Relaxed structures from a DFT study of interstitial Pd in GaAs (F-43m)

They can include metastable forms and reference structures, such as a clean host or a free molecule. Learned potentials proposed many of the starting structures, and made any amorphous part.

A periodic cell (As27Ga27Pd, charge +2), relaxed in r2SCAN with forces of up to 0.20 eV/Å left:
55
Lattice="-8.502 0 8.502 0 8.502 8.502 -8.502 8.502 0" pbc="T T T"
Ga -0.102 0.191 0.097
Ga -5.724 5.688 0.057
Ga -2.767 0.186 2.764
Ga -5.684 2.849 2.856
Ga -8.509 5.681 2.853
Ga -2.852 5.666 2.857
Ga -5.68 8.483 2.855
As -4.266 4.239 4.27
As -7.093 7.071 4.27
As -9.89 9.951 4.295
Ga -11.302 5.683 5.643
Ga -5.679 0.074 5.681
Ga -8.502 2.847 5.68
Ga -2.853 2.85 5.685
Ga -5.679 5.663 5.682
Ga -0.049 5.692 5.733
Ga -8.509 8.483 5.684
Ga -2.85 8.48 5.682
Ga -5.679 11.257 5.682
As -7.089 4.239 7.096
As -9.923 7.067 7.103
As -4.264 7.068 7.098
As -12.753 9.892 7.109
As -7.106 9.881 7.113
As -9.937 12.717 7.125
Ga -5.675 2.848 8.507
Ga -11.361 2.885 8.507
Ga -8.505 5.665 8.511
Ga -2.847 5.682 8.513
Ga -11.343 8.479 8.523
Ga -5.68 8.48 8.513
Ga -8.515 11.309 8.526
As -9.939 4.261 9.926
As -12.764 7.068 9.941
As -7.094 7.065 9.933
As -9.927 9.884 9.936
As -4.292 9.953 9.891
As -12.737 12.715 9.925
As -7.118 12.723 9.945
As -9.93 15.586 9.935
As -15.569 9.951 9.974
Ga -8.528 2.876 11.335
Ga -5.627 5.691 11.308
Ga -11.336 11.311 11.348
Ga -8.515 8.48 11.351
As -12.603 15.613 12.627
As -9.914 12.721 12.747
As -9.931 7.065 12.771
As -12.75 9.882 12.756
As -7.104 9.898 12.759
As -15.579 12.714 12.784
Pd -14.252 14.543 14.125
As -9.977 9.956 15.57
As -12.8 12.753 15.566
As -15.744 15.622 15.766

A periodic cell (As27Ga27Pd, charge +2, net moment 2 μB), relaxed in r2SCAN with forces of up to 0.14 eV/Å left:
55
Lattice="-8.502 0 8.502 0 8.502 8.502 -8.502 8.502 0" pbc="T T T"
Ga -0.108 0.102 0.039
Ga -5.651 5.669 0.088
Ga -2.799 0.101 2.729
Ga -0.106 2.784 2.729
Ga -5.661 2.838 2.857
Ga -8.486 5.675 2.855
Ga -2.835 5.653 2.862
Ga -5.666 8.484 2.856
As -4.245 4.236 4.272
As -7.071 7.071 4.268
As -9.916 9.901 4.275
Ga -5.645 0.086 5.692
Ga -8.483 2.837 5.682
Ga -0.079 5.644 5.682
Ga -11.251 5.668 5.691
Ga -5.662 5.654 5.68
Ga -8.484 8.484 5.675
Ga -2.843 8.471 5.676
Ga -11.333 11.335 5.673
Ga -5.66 11.256 5.681
As -7.068 4.236 7.098
As -9.883 7.083 7.118
As -4.247 7.06 7.094
As -12.703 9.906 7.139
As -7.085 9.885 7.108
As -9.906 12.71 7.133
Ga -8.478 5.653 8.507
Ga -11.295 8.485 8.547
Ga -5.665 8.47 8.498
Ga -14.167 11.334 8.509
Ga -8.469 11.314 8.537
Ga -11.339 14.167 8.505
As -9.958 4.263 9.884
As -7.081 7.072 9.925
As -15.568 9.901 9.925
As -4.286 9.944 9.882
As -12.711 12.708 9.938
As -9.919 15.563 9.922
As -12.724 7.084 9.958
As -9.885 9.903 9.955
As -7.082 12.741 9.954
Ga -5.657 5.647 11.26
Ga -8.478 8.48 11.366
Ga -11.303 11.312 11.373
As -15.621 12.573 12.728
As -12.589 15.618 12.744
As -9.919 7.071 12.761
As -12.735 9.886 12.756
As -7.078 9.916 12.765
As -9.886 12.739 12.76
Pd -14.584 14.575 13.761
As -12.803 12.8 15.539
As -9.962 9.944 15.557
As -15.604 15.617 15.755
Ga -11.383 11.374 16.965

A periodic cell (As27Ga27Pd, charge +4), relaxed in r2SCAN with forces of up to 0.11 eV/Å left:
55
Lattice="-8.502 0 8.502 0 8.502 8.502 -8.502 8.502 0" pbc="T T T"
Ga -0.119 0.094 0.025
Ga -5.636 5.638 0.095
Ga -2.8 0.1 2.704
Ga -0.114 2.782 2.713
Ga -5.666 2.836 2.849
Ga -2.851 5.64 2.854
Ga -8.488 5.662 2.851
Ga -5.676 8.47 2.857
As -4.26 4.228 4.26
As -7.08 7.053 4.258
As -9.919 9.885 4.282
Ga -5.658 0.121 5.645
Ga -0.138 5.635 5.648
Ga -8.497 2.839 5.675
Ga -2.856 2.829 5.65
Ga -11.247 5.644 5.701
Ga -5.676 5.649 5.67
Ga -8.482 8.471 5.667
Ga -2.856 8.461 5.674
Ga -5.645 11.229 5.697
As -7.084 4.229 7.081
As -4.26 7.046 7.078
As -9.891 7.074 7.105
As -12.716 9.89 7.134
As -7.095 9.866 7.103
As -9.921 12.691 7.129
Ga -5.693 2.834 8.489
Ga -8.491 5.644 8.492
Ga -2.857 5.667 8.489
Ga -11.311 8.472 8.533
Ga -5.668 8.461 8.486
Ga -8.476 11.307 8.527
As -9.963 4.252 9.875
As -12.734 7.069 9.95
As -7.113 7.075 9.901
As -15.561 9.881 9.918
As -9.911 9.896 9.934
As -4.301 9.926 9.875
As -12.726 12.697 9.928
As -7.092 12.721 9.944
As -9.922 15.533 9.916
Ga -5.681 5.664 11.208
Ga -8.503 8.485 11.347
Ga -11.321 11.312 11.367
As -9.942 7.068 12.732
As -12.738 9.865 12.743
As -7.106 9.916 12.736
As -9.897 12.725 12.745
As -15.6 12.558 12.764
As -12.598 15.578 12.757
Pd -14.636 14.612 13.722
As -9.964 9.924 15.539
As -12.793 12.765 15.544
As -15.595 15.56 15.751
Ga -11.374 11.347 16.972

A periodic cell (As27Ga27Pd), relaxed in r2SCAN with forces of up to 0.13 eV/Å left:
55
Lattice="-8.502 0 8.502 0 8.502 8.502 -8.502 8.502 0" pbc="T T T"
Ga -2.755 2.743 0.029
Ga -5.641 5.645 0.032
Ga -0.02 2.741 2.762
Ga -5.656 2.825 2.839
Ga -8.486 5.653 2.849
Ga -2.83 5.658 2.835
Ga -5.657 8.491 2.847
As -9.919 9.899 4.247
As -4.251 4.252 4.256
As -7.083 7.086 4.261
Ga -5.648 0.022 5.649
Ga -0.03 5.652 5.646
Ga -8.497 2.838 5.669
Ga -2.834 2.827 5.66
Ga -11.249 5.723 5.731
Ga -5.672 5.666 5.676
Ga -8.498 8.505 5.669
Ga -2.845 8.495 5.663
Ga -5.725 11.262 5.723
As -7.091 4.257 7.095
As -9.9 7.142 7.142
As -4.258 7.089 7.088
As -12.754 9.933 7.087
As -7.136 9.917 7.138
As -9.933 12.75 7.084
Ga -5.666 2.838 8.498
Ga -8.511 5.662 8.512
Ga -2.847 5.658 8.49
Ga -11.352 8.541 8.538
Ga -5.667 8.51 8.502
Ga -8.542 11.359 8.543
As -9.913 4.235 9.924
As -12.745 7.087 9.934
As -7.142 7.145 9.9
As -15.563 9.872 9.883
As -4.24 9.899 9.927
As -7.079 12.745 9.937
As -12.782 12.78 9.907
As -9.868 15.544 9.874
As -9.972 9.976 9.972
Ga -5.731 5.726 11.248
Ga -11.251 16.994 11.256
Ga -8.539 8.542 11.352
Ga -11.4 11.399 11.399
As -15.726 12.723 12.678
As -12.71 15.712 12.703
As -9.932 7.092 12.752
As -12.783 9.911 12.786
As -7.085 9.933 12.758
As -9.905 12.778 12.785
Pd -13.498 13.492 13.503
As -15.528 15.523 15.535
As -9.877 9.871 15.572
As -12.678 12.711 15.731
Ga -16.94 16.937 16.946

A periodic cell (As27Ga27Pd, charge +1, net moment 1 μB), relaxed in r2SCAN with forces of up to 0.17 eV/Å left:
55
Lattice="-8.502 0 8.502 0 8.502 8.502 -8.502 8.502 0" pbc="T T T"
Ga -2.747 2.758 0.018
Ga -5.641 5.675 0.034
Ga -2.736 0.013 2.738
Ga -0.009 2.758 2.747
Ga -5.653 2.835 2.838
Ga -8.482 5.655 2.847
Ga -2.832 5.663 2.839
Ga -5.663 8.489 2.852
As -4.249 4.251 4.255
As -7.085 7.074 4.265
As -9.913 9.903 4.25
Ga -0.032 5.679 5.647
Ga -5.654 0.037 5.657
Ga -8.491 2.834 5.673
Ga -2.832 2.836 5.656
Ga -11.239 5.745 5.68
Ga -5.671 5.661 5.676
Ga -8.504 8.496 5.665
Ga -2.852 8.494 5.669
Ga -5.732 11.228 5.722
As -7.091 4.25 7.094
As -9.914 7.126 7.147
As -4.262 7.078 7.091
As -12.749 9.935 7.086
As -9.929 12.75 7.077
As -7.146 9.89 7.151
Ga -5.671 2.834 8.492
Ga -8.505 5.66 8.508
Ga -2.846 5.658 8.486
Ga -5.662 8.498 8.511
Ga -11.351 8.551 8.539
Ga -8.536 11.374 8.538
As -9.918 4.239 9.924
As -12.741 7.095 9.941
As -7.144 7.129 9.917
As -15.564 9.863 9.885
As -4.244 9.905 9.92
As -7.071 12.748 9.932
As -12.781 12.762 9.902
As -9.874 15.533 9.879
As -9.965 9.978 9.967
Ga -5.684 5.744 11.242
Ga -8.539 8.552 11.354
Ga -11.396 11.398 11.395
As -9.938 7.099 12.749
As -15.725 12.699 12.723
As -12.709 15.715 12.712
As -12.779 9.899 12.779
As -7.082 9.934 12.754
As -9.899 12.76 12.781
Pd -13.517 13.483 13.524
As -15.536 15.536 15.543
As -9.882 9.867 15.57
As -12.719 12.693 15.728
Ga -16.953 16.946 16.954

A periodic cell (As27Ga27Pd, charge +3, net moment 1 μB), relaxed in r2SCAN with forces of up to 0.12 eV/Å left:
55
Lattice="-8.502 0 8.502 0 8.502 8.502 -8.502 8.502 0" pbc="T T T"
Ga -0.108 0.108 0.035
Ga -5.653 5.644 0.082
Ga -2.797 0.11 2.723
Ga -0.098 2.799 2.733
Ga -5.668 2.831 2.846
Ga -2.85 5.643 2.85
Ga -8.492 5.66 2.848
Ga -5.675 8.473 2.852
As -4.258 4.222 4.26
As -7.082 7.055 4.258
As -9.914 9.893 4.272
Ga -5.664 0.097 5.659
Ga -8.496 2.833 5.673
Ga -2.851 2.82 5.655
Ga -11.259 5.646 5.688
Ga -5.674 5.645 5.669
Ga -0.121 5.656 5.686
Ga -8.488 8.473 5.667
Ga -2.857 8.464 5.669
Ga -5.654 11.244 5.688
As -7.082 4.222 7.084
As -4.258 7.044 7.082
As -9.896 7.069 7.102
As -12.724 9.878 7.121
As -7.096 9.872 7.1
As -9.927 12.681 7.121
Ga -5.684 2.822 8.491
Ga -8.492 5.645 8.492
Ga -2.848 5.661 8.493
Ga -11.313 8.469 8.53
Ga -5.672 8.464 8.483
Ga -8.48 11.303 8.528
As -9.962 4.25 9.879
As -12.74 7.067 9.947
As -7.101 7.067 9.902
As -15.571 9.891 9.926
As -9.908 9.887 9.936
As -4.295 9.925 9.874
As -12.726 12.686 9.919
As -7.093 12.719 9.944
As -9.924 15.543 9.916
Ga -5.645 5.675 11.221
Ga -8.497 8.475 11.348
Ga -11.318 11.306 11.362
As -9.94 7.063 12.742
As -12.743 9.871 12.745
As -7.099 9.905 12.744
As -15.606 12.572 12.747
As -9.898 12.722 12.747
As -12.595 15.578 12.726
Pd -14.636 14.611 13.715
As -9.967 9.926 15.545
As -12.797 12.768 15.545
As -15.627 15.566 15.752
Ga -11.378 11.355 16.967

A periodic cell (As27Ga27Pd, charge +2), relaxed in r2SCAN with forces of up to 0.12 eV/Å left:
55
Lattice="-8.502 0 8.502 0 8.502 8.502 -8.502 8.502 0" pbc="T T T"
Ga -2.906 0.041 2.907
Ga -5.713 2.994 2.894
Ga -8.438 5.676 2.876
As -9.919 9.912 4.241
As -4.213 4.287 4.273
As -7.052 7.103 4.255
Ga -5.665 0.018 5.645
Ga -8.418 2.995 5.598
Ga -8.513 8.502 5.649
Ga -5.623 5.73 5.682
Ga -11.331 11.324 5.658
As -7.034 4.291 7.096
As -9.926 7.077 7.06
As -4.203 7.131 7.104
As -12.748 9.905 7.062
As -7.104 9.916 7.051
As -9.91 12.733 7.05
Ga -8.402 0.032 8.413
Ga -11.337 2.932 8.484
Ga -8.513 5.686 8.476
Ga -11.336 8.499 8.477
Ga -5.734 8.506 8.485
Ga -14.152 11.325 8.478
Ga -8.511 11.331 8.478
Ga -11.338 14.121 8.47
Pd -2.393 8.99 8.916
As -9.911 4.25 9.903
As -12.748 7.075 9.887
As -7.112 7.071 9.904
As -15.564 9.911 9.893
As -9.925 9.916 9.887
As -12.76 12.736 9.899
As -7.102 12.771 9.877
As -9.896 15.472 9.907
As -4.425 9.922 9.983
Ga -8.512 2.81 11.296
Ga -11.332 5.688 11.304
Ga -5.694 5.652 11.292
Ga -14.155 8.503 11.302
Ga -8.512 8.521 11.302
Ga -11.334 11.332 11.3
As -9.904 7.07 12.705
As -12.755 9.918 12.71
As -7.083 9.918 12.732
As -15.6 12.726 12.711
As -9.935 12.771 12.709
As -12.784 15.534 12.738
Ga -8.516 5.649 14.12
Ga -11.321 8.509 14.082
Ga -14.189 11.317 14.124
Ga -11.334 14.175 14.157
As -9.822 9.92 15.39
As -12.769 12.722 15.541
As -15.57 15.532 15.53
Ga -14.154 14.172 16.982

A periodic cell (As27Ga27Pd, charge +2), relaxed in r2SCAN:
55
Lattice="-8.502 0 8.502 0 8.502 8.502 -8.502 8.502 0" pbc="T T T"
Ga -2.84 5.657 2.84
As -9.837 9.895 4.067
As -4.287 4.21 4.214
As -7.074 7.014 4.197
Ga -8.388 8.523 5.581
Ga -2.869 2.936 5.676
Ga -5.665 5.66 5.66
Ga -2.847 8.492 5.653
Pd -10.82 9.054 6.172
As -7.109 4.259 7.06
As -9.905 6.962 7.085
As -4.262 7.071 7.064
As -7.068 9.908 7.069
As -9.927 12.754 7.083
As -12.934 9.898 7.166
Ga -2.847 5.686 8.484
Ga -5.667 8.497 8.481
Ga -8.533 11.302 8.467
Ga -5.709 14.143 8.466
Ga -5.718 2.978 8.575
Ga -8.449 5.668 8.559
Ga -11.423 8.526 8.611
As -9.942 4.259 9.894
As -12.798 7.01 9.923
As -7.063 7.096 9.937
As -15.596 9.909 9.913
As -9.931 9.905 9.928
As -4.263 9.91 9.888
As -7.116 12.715 9.884
As -9.918 15.569 9.881
As -12.727 12.781 9.953
Ga -8.438 2.977 11.295
Ga -14.176 8.512 11.323
Ga -8.521 8.494 11.333
Ga -2.84 8.493 11.262
Ga -11.344 11.318 11.341
Ga -5.705 11.306 11.299
Ga -8.532 14.142 11.291
Ga -14.139 14.22 11.362
As -9.937 7.07 12.741
As -12.762 9.899 12.743
As -7.114 9.906 12.737
As -9.92 12.725 12.732
As -15.55 12.785 12.777
As -12.721 15.617 12.781
Ga -11.347 14.118 14.149
Ga -8.524 5.68 14.155
Ga -5.739 8.49 14.161
Ga -14.158 11.324 14.16
Ga -8.52 11.324 14.161
As -9.937 9.909 15.566
As -12.764 12.732 15.582
As -15.626 15.566 15.583
Ga -8.522 8.515 16.981
Ga -11.342 11.325 16.984

A periodic cell (As27Ga27Pd, charge +2, net moment 2 μB), relaxed in r2SCAN with forces of up to 0.16 eV/Å left:
55
Lattice="-8.502 0 8.502 0 8.502 8.502 -8.502 8.502 0" pbc="T T T"
As -9.91 9.96 4.082
As -4.304 4.248 4.193
As -7.105 7.047 4.204
Ga -2.868 2.928 5.641
Ga -8.434 8.482 5.647
Ga -5.675 5.674 5.659
Ga -0.022 5.681 5.657
Ga -2.841 8.489 5.657
Ga -5.664 11.3 5.662
Pd -10.872 8.962 6.121
As -7.085 4.239 7.061
As -9.892 6.911 7.112
As -4.26 7.075 7.065
As -7.089 9.903 7.079
As -12.915 9.962 7.091
As -9.927 12.756 7.072
Ga -2.841 5.678 8.476
Ga -5.671 8.491 8.474
Ga -8.536 11.311 8.466
Ga -5.706 14.152 8.463
Ga -5.7 2.943 8.609
Ga -8.403 5.628 8.601
Ga -11.36 8.491 8.568
As -9.938 4.237 9.916
As -12.796 7.048 9.897
As -15.588 9.9 9.917
As -9.923 9.905 9.915
As -4.283 9.926 9.879
As -7.125 12.739 9.879
As -9.926 15.583 9.886
As -7.042 7.1 9.959
As -12.709 12.788 9.965
Ga -8.396 2.943 11.304
Ga -11.342 5.674 11.324
Ga -14.172 8.501 11.331
Ga -8.525 8.492 11.331
Ga -2.859 8.511 11.254
Ga -11.339 11.301 11.339
Ga -5.712 11.326 11.29
Ga -8.542 14.151 11.296
Ga -14.121 14.214 11.382
As -9.936 7.076 12.74
As -12.758 9.893 12.746
As -7.123 9.927 12.72
As -9.922 12.723 12.729
As -15.538 12.789 12.795
As -12.703 15.639 12.805
Ga -5.747 8.512 14.145
Ga -8.522 11.325 14.165
Ga -11.351 14.098 14.157
As -9.935 9.911 15.57
As -12.779 12.721 15.585
As -15.619 15.584 15.581
Ga -8.522 8.514 16.983
Ga -11.34 11.325 16.983

A periodic cell (As27Ga27Pd, charge +1, net moment 1 μB), relaxed in r2SCAN:
55
Lattice="-8.502 0 8.502 0 8.502 8.502 -8.502 8.502 0" pbc="T T T"
Ga -5.668 5.657 0.014
Ga -8.482 8.475 0.022
Ga -5.664 2.837 2.846
Ga -8.486 5.652 2.845
Ga -11.306 8.476 2.849
Ga -5.653 8.486 2.848
Ga -8.48 11.275 2.849
Ga -2.87 5.67 2.854
As -4.256 4.234 4.267
As -7.07 7.073 4.258
As -9.909 9.888 4.267
Ga -8.483 2.84 5.67
Ga -11.316 5.66 5.663
Ga -5.65 5.676 5.675
Ga -8.48 8.486 5.675
Ga -11.35 11.3 5.655
Ga -2.848 8.617 5.769
Ga -5.571 11.311 5.756
Ga -8.548 14.164 5.758
As -7.058 4.238 7.073
As -9.913 7.075 7.076
As -4.224 7.08 7.105
As -12.766 9.879 7.065
As -7.07 9.917 7.09
As -9.938 12.693 7.098
Ga -8.473 5.67 8.461
Ga -11.348 8.477 8.485
Ga -5.559 8.62 8.48
Ga -14.173 11.301 8.482
Ga -8.487 11.322 8.514
Ga -11.317 14.163 8.513
Ga -11.272 2.884 8.56
As -7.01 7.122 9.767
As -12.757 7.072 9.917
As -15.564 9.887 9.922
As -9.935 9.899 9.897
As -12.732 12.695 9.893
As -7.079 12.735 9.927
As -9.901 15.563 9.93
As -9.852 4.29 9.98
As -4.184 9.95 9.966
Ga -8.512 8.574 11.331
Ga -11.318 11.325 11.345
Ga -14.07 14.18 11.271
Pd -7.993 6.144 11.837
As -10.061 7.115 12.823
As -12.74 9.916 12.759
As -7.077 9.915 12.758
As -15.527 12.6 12.801
As -9.905 12.736 12.755
As -12.729 15.569 12.753
Ga -14.187 16.964 14.15
As -9.869 9.949 15.647
As -12.702 12.763 15.631
As -15.583 15.564 15.605

A periodic cell (As27Ga27Pd, charge +1, net moment 1 μB), relaxed in r2SCAN with forces of up to 0.13 eV/Å left:
55
Lattice="-8.502 0 8.502 0 8.502 8.502 -8.502 8.502 0" pbc="T T T"
Ga -5.722 5.684 0.044
Ga -0.101 0.162 0.093
Ga -2.77 0.158 2.763
Ga -8.512 5.674 2.85
Ga -5.688 2.844 2.856
Ga -2.852 5.668 2.858
Ga -5.681 8.484 2.852
As -4.264 4.242 4.27
As -7.096 7.075 4.269
As -9.898 9.95 4.288
Ga -11.316 5.682 5.644
Ga -5.677 0.05 5.687
Ga -8.503 2.842 5.676
Ga -2.85 2.844 5.689
Ga -5.679 5.661 5.683
Ga -8.512 8.485 5.684
Ga -2.847 8.48 5.682
Ga -5.681 11.271 5.678
Ga -8.532 14.184 5.728
As -7.09 4.241 7.099
As -9.927 7.072 7.102
As -4.262 7.072 7.101
As -12.753 9.902 7.109
As -7.103 9.889 7.111
As -9.93 12.727 7.121
Ga -5.669 2.842 8.511
Ga -11.358 2.875 8.509
Ga -8.503 5.668 8.511
Ga -2.843 5.673 8.516
Ga -11.344 8.483 8.523
Ga -5.681 8.481 8.516
Ga -8.516 11.309 8.527
As -9.94 4.266 9.923
As -12.765 7.072 9.938
As -7.09 7.068 9.939
As -9.926 9.889 9.939
As -4.288 9.955 9.896
As -12.739 12.726 9.931
As -7.115 12.732 9.942
As -9.93 15.593 9.934
As -15.575 9.949 9.965
Ga -8.537 2.859 11.324
Ga -11.335 11.31 11.349
Ga -14.133 14.185 11.327
Ga -8.51 8.481 11.355
As -12.616 15.642 12.641
As -9.925 7.068 12.775
As -12.752 9.888 12.759
As -7.099 9.904 12.764
As -15.597 12.709 12.763
As -9.918 12.731 12.751
Pd -14.26 14.514 14.117
As -9.971 9.957 15.575
As -12.79 12.757 15.576
As -15.729 15.647 15.755

A periodic cell (As27Ga27Pd), relaxed in r2SCAN with forces of up to 0.15 eV/Å left:
55
Lattice="-8.502 0 8.502 0 8.502 8.502 -8.502 8.502 0" pbc="T T T"
Ga -2.858 2.851 0.021
Ga -5.729 5.723 0.082
Pd -7.463 7.45 1.827
Ga -2.802 5.632 2.839
As -4.21 4.198 4.247
As -9.869 9.861 4.228
As -7.026 7.045 4.341
Ga -11.285 11.274 5.641
Ga -8.474 2.812 5.675
Ga -5.611 5.6 5.678
Ga -11.362 5.666 5.717
Ga -8.47 8.466 5.679
Ga -2.824 8.459 5.678
Ga -5.667 11.353 5.715
Ga -8.484 14.133 5.654
As -7.052 4.215 7.089
As -4.229 7.041 7.091
As -9.89 7.055 7.094
As -12.707 9.871 7.064
As -7.065 9.888 7.095
As -9.886 12.698 7.066
Ga -8.475 5.634 8.503
Ga -11.297 8.471 8.503
Ga -5.646 8.468 8.503
Ga -14.107 11.305 8.463
Ga -8.479 11.293 8.505
Ga -11.319 14.099 8.467
As -9.894 4.229 9.924
As -7.065 7.055 9.923
As -9.898 9.892 9.928
As -4.236 9.887 9.923
As -15.549 9.97 9.891
As -12.73 12.718 9.912
As -9.981 15.549 9.882
As -12.69 7.087 9.953
As -7.096 12.688 9.957
Ga -8.484 8.473 11.342
Ga -16.977 11.313 11.326
Ga -11.316 11.314 11.33
Ga -5.645 11.293 11.338
Ga -14.147 14.136 11.331
Ga -11.321 16.97 11.326
Ga -14.042 8.554 11.408
Ga -8.556 14.042 11.415
As -15.569 12.727 12.747
As -12.736 15.559 12.746
As -9.903 7.059 12.759
As -7.07 9.893 12.757
As -12.706 9.956 12.821
As -9.959 12.706 12.819
Ga -14.148 16.974 14.153
As -15.6 15.589 15.545
As -9.967 9.955 15.562
As -12.794 12.788 15.652
Ga -8.557 8.548 16.897

A periodic cell (As27Ga27Pd), relaxed in r2SCAN with forces of up to 0.19 eV/Å left:
55
Lattice="-8.502 0 8.502 0 8.502 8.502 -8.502 8.502 0" pbc="T T T"
Ga -2.831 5.641 2.816
Ga -8.44 5.698 2.802
Ga -8.507 11.311 2.819
As -4.24 4.232 4.23
As -7.006 7.14 4.177
As -9.915 9.899 4.231
Ga -2.841 2.804 5.639
Ga -5.636 5.699 5.612
Ga -8.441 8.516 5.611
Ga -2.825 8.48 5.667
Ga -5.647 11.312 5.675
Ga -8.539 14.102 5.707
As -7.105 4.313 7.006
As -9.843 7.058 7.01
As -12.799 9.896 6.971
As -4.23 7.07 7.083
As -7.055 9.896 7.084
As -9.946 12.683 7.12
Ga -5.762 2.906 8.419
Ga -11.264 8.389 8.414
Ga -8.492 5.664 8.504
Ga -5.651 8.471 8.504
Ga -8.472 11.297 8.507
Ga -5.651 14.137 8.498
Ga -11.335 14.156 8.511
Ga -8.502 16.984 8.492
Pd -12.213 10.434 9.383
As -9.907 4.237 9.903
As -12.711 7.05 9.874
As -7.069 7.059 9.927
As -15.604 9.938 9.871
As -4.231 9.898 9.906
As -7.063 12.73 9.909
As -12.77 12.836 9.948
As -9.91 15.576 9.908
As -9.811 9.876 9.953
Ga -14.081 8.572 11.246
Ga -5.652 11.307 11.324
Ga -11.333 16.976 11.329
Ga -8.488 8.425 11.378
Ga -11.242 11.397 11.432
Ga -14.221 14.142 11.392
As -7.071 9.885 12.739
As -12.755 15.561 12.745
As -9.924 7.03 12.773
As -12.702 9.937 12.768
As -15.614 12.705 12.785
As -9.833 12.811 12.774
Ga -8.477 11.306 14.148
Ga -11.332 14.163 14.16
Ga -14.214 16.926 14.159
As -9.899 9.905 15.568
As -12.73 12.737 15.578
As -15.607 15.531 15.596
Ga -11.314 11.314 16.988

A periodic cell (As27Ga27Pd), relaxed in r2SCAN:
55
Lattice="-8.502 0 8.502 0 8.502 8.502 -8.502 8.502 0" pbc="T T T"
Ga -2.855 5.659 2.809
Ga -5.674 8.487 2.827
As -9.907 10.016 4.092
As -4.307 4.259 4.196
As -7.107 7.06 4.212
Ga -2.89 2.882 5.607
Ga -5.693 5.664 5.645
Ga -8.477 8.466 5.635
Ga -11.311 5.631 5.697
Ga -0.024 5.673 5.656
Ga -2.844 8.49 5.656
Ga -5.662 11.32 5.671
Pd -10.888 8.9 6.103
As -9.956 12.754 7.045
As -7.072 4.236 7.085
As -4.274 7.079 7.064
As -7.101 9.909 7.052
As -12.901 10 7.098
As -9.84 6.915 7.17
Ga -8.559 11.307 8.447
Ga -2.842 5.675 8.476
Ga -11.365 8.457 8.527
Ga -5.687 8.507 8.473
Ga -2.832 11.329 8.497
Ga -5.708 14.147 8.477
Ga -5.682 2.907 8.585
Ga -8.407 5.601 8.593
As -9.914 4.236 9.929
As -12.793 7.055 9.899
As -7.054 7.095 9.949
As -15.576 9.916 9.92
As -9.952 9.904 9.903
As -4.278 9.92 9.885
As -7.138 12.725 9.869
As -9.93 15.587 9.891
As -12.728 12.789 9.957
Ga -8.408 2.907 11.312
Ga -8.531 8.504 11.317
Ga -2.829 8.533 11.285
Ga -11.332 11.32 11.34
Ga -5.712 11.327 11.292
Ga -8.531 14.15 11.298
Ga -14.118 14.224 11.385
As -9.941 7.076 12.729
As -12.761 9.906 12.743
As -7.118 9.918 12.725
As -9.918 12.738 12.744
As -15.545 12.789 12.775
As -12.697 15.64 12.804
Ga -5.718 8.528 14.171
Ga -8.506 11.329 14.169
As -9.927 9.91 15.577
As -12.764 12.737 15.59
As -15.613 15.583 15.574
Ga -8.505 8.509 16.997

A periodic cell (As27Ga27Pd, charge +1, net moment 1 μB), relaxed in r2SCAN:
55
Lattice="-8.502 0 8.502 0 8.502 8.502 -8.502 8.502 0" pbc="T T T"
Ga -2.846 5.659 2.825
Ga -5.679 8.502 2.822
As -9.863 9.948 4.076
As -4.294 4.235 4.207
As -7.089 7.032 4.204
Ga -2.868 2.914 5.636
Ga -8.426 8.506 5.594
Ga -5.676 5.661 5.656
Ga -0.02 5.674 5.659
Ga -2.845 8.489 5.655
Ga -5.661 11.317 5.661
Pd -10.846 9.008 6.154
As -7.099 4.253 7.07
As -9.887 6.945 7.115
As -4.264 7.071 7.065
As -12.924 9.948 7.138
As -7.081 9.904 7.064
As -9.936 12.752 7.067
Ga -2.841 5.676 8.481
Ga -5.673 8.495 8.479
Ga -8.542 11.298 8.461
Ga -2.838 11.324 8.487
Ga -5.707 14.14 8.473
Ga -5.709 2.954 8.58
Ga -8.436 5.646 8.568
Ga -11.41 8.507 8.577
As -9.932 4.253 9.903
As -12.797 7.032 9.914
As -7.06 7.095 9.943
As -15.59 9.918 9.915
As -9.94 9.903 9.921
As -4.268 9.912 9.888
As -7.122 12.716 9.879
As -9.921 15.574 9.886
As -12.728 12.786 9.956
Ga -8.423 2.954 11.294
Ga -8.524 8.494 11.33
Ga -2.831 8.506 11.272
Ga -11.341 11.317 11.341
Ga -5.704 11.313 11.298
Ga -8.529 14.141 11.294
Ga -14.129 14.222 11.374
As -9.938 7.07 12.739
As -12.762 9.899 12.742
As -7.113 9.911 12.732
As -9.92 12.729 12.736
As -15.547 12.787 12.777
As -12.71 15.629 12.793
Ga -5.73 8.504 14.169
Ga -8.515 11.324 14.163
Ga -11.337 14.116 14.166
As -9.932 9.909 15.571
As -12.768 12.729 15.584
As -15.619 15.573 15.583
Ga -8.514 8.511 16.989
